Relaxed structures: Ga4AlAs5

A uniaxial stress strained Ga4AlAs5 along [100]. Positive strain is tensile. Indices refer to the conventional cell of the ordered crystal (Imm2). On the cubic axes of the simpler crystal in which Al and Ga aren't told apart, [100] is of the type <110>. The atoms and the rest of the lattice relaxed, so that the only stress is the imposed one.

Ga4AlAs5 (Imm2), -0.75% uniaxial strain along [100], relaxed in PBEsol (GPAW):
{"group": "Imm2", "cell": {"a": 3.998, "b": 20.119, "c": 5.701}, "sites": [["Al", "2a", 0, 0, 0.9996], ["As", "2b", 0, 0.5, 0.2504], ["As", "4d", 0, 0.0998, 0.249], ["As", "4d", 0, 0.3, 0.2498], ["Ga", "4d", 0, 0.2, 0.0008], ["Ga", "4d", 0, 0.3999, 0.0004]]}

Ga4AlAs5 (Imm2), -1.5% uniaxial strain along [100], relaxed in PBEsol (GPAW):
{"group": "Imm2", "cell": {"a": 3.968, "b": 20.124, "c": 5.721}, "sites": [["Al", "2a", 0, 0, 0.9998], ["As", "2b", 0, 0.5, 0.7503], ["As", "4d", 0, 0.0998, 0.7515], ["As", "4d", 0, 0.3, 0.7507], ["Ga", "4d", 0, 0.2, 0.9986], ["Ga", "4d", 0, 0.3999, 0.9991]]}

Ga4AlAs5 (Imm2), -2.25% uniaxial strain along [100], relaxed in PBEsol (GPAW):
{"group": "Imm2", "cell": {"a": 3.938, "b": 20.129, "c": 5.74}, "sites": [["Al", "2a", 0, 0, 0.0008], ["As", "2b", 0, 0.5, 0.249], ["As", "4d", 0, 0.0998, 0.2479], ["As", "4d", 0, 0.3, 0.2487], ["Ga", "4d", 0, 0.2, 0.002], ["Ga", "4d", 0, 0.3999, 0.0015]]}

Ga4AlAs5 (Imm2), -2.25% uniaxial strain along [100], other dimensions held, relaxed in PBEsol (GPAW):
{"group": "Imm2", "cell": {"a": 3.938, "b": 20.115, "c": 5.682}, "sites": [["Al", "2a", 0, 0, 0.0008], ["As", "2b", 0, 0.5, 0.2491], ["As", "4d", 0, 0.0998, 0.2478], ["As", "4d", 0, 0.3, 0.2487], ["Ga", "4d", 0, 0.2, 0.002], ["Ga", "4d", 0, 0.3999, 0.0015]]}
